Hg3Mg2Se5 (R3m)

Hg3Mg2Se5 was derived from Hg3Zn2Se5 (R3m; itself made from HgSe by substitution) by replacing Zn by Mg.

How was it computed?
We optimised the atoms and lattice with plane-wave r2SCAN in our DFT code, keeping the symmetry. We then ran the hybrid HSE06 (VASP) on the result. For comparison we relaxed it with PBEsol (our DFT code).

Computing times, on virtual CPUs of a shared AMD EPYC server
Method | k-points | One run
r2SCAN (our DFT code) | 6×6×6 | 2.4 min on 1 CPU
PBEsol (our DFT code) | 6×6×6 | 77 s on 1 CPU
r2SCANh (VASP) | 4×4×4 | not given
HSE06 (VASP) | 4×4×4 | not given
One run is the wall time to compute the 10-atom cell from scratch, at fixed geometry with those k-points, plus any analysis of its bands, orbitals and charges, which differs between methods.

Spin-orbit coupling is left out of the properties listed below, though the crystal holds Hg.

Where are the atoms?
data_Hg3Mg2Se5
_symmetry_space_group_name_H-M 'R3m'
_symmetry_Int_Tables_number 160
_cell_length_a 4.313
_cell_length_b 4.313
_cell_length_c 52.603
_cell_angle_alpha 90
_cell_angle_beta 90
_cell_angle_gamma 120
loop_
_atom_site_label
_atom_site_fract_x
_atom_site_fract_y
_atom_site_fract_z
Mg1 0 0 0.9981
Mg2 0 0 0.6009
Se1 0 0 0.65
Se2 0 0 0.2533
Se3 0 0 0.8509
Se4 0 0 0.449
Se5 0 0 0.0471
Hg1 0 0 0.2023
Hg2 0 0 0.8001
Hg3 0 0 0.3983

Mg has 4 Se at 2.58 to 2.61 Å; Hg has 4 Se at 2.66 to 2.68 Å.

What is known of its stability?
At 0 K, r2SCAN finds no imaginary vibration at the zone centre.

What does the calculation predict?
Property | Method and value
Band gap (eV) | r2SCAN gives 0.16, HSE06 gives 0.61, PBEsol gives 0.00
Formation energy (eV/atom) | r2SCAN gives −0.729, PBEsol gives −0.601
Volume per atom (Å³) | r2SCAN gives 28.24, PBEsol gives 27.78
Highest TO phonon at Γ (cm⁻¹) | r2SCAN gives 303, PBEsol gives 295

The r2SCAN gap is so narrow that the bands may be crossed or inverted. mBJ in the program VASP has no result, as it failed a test of convergence.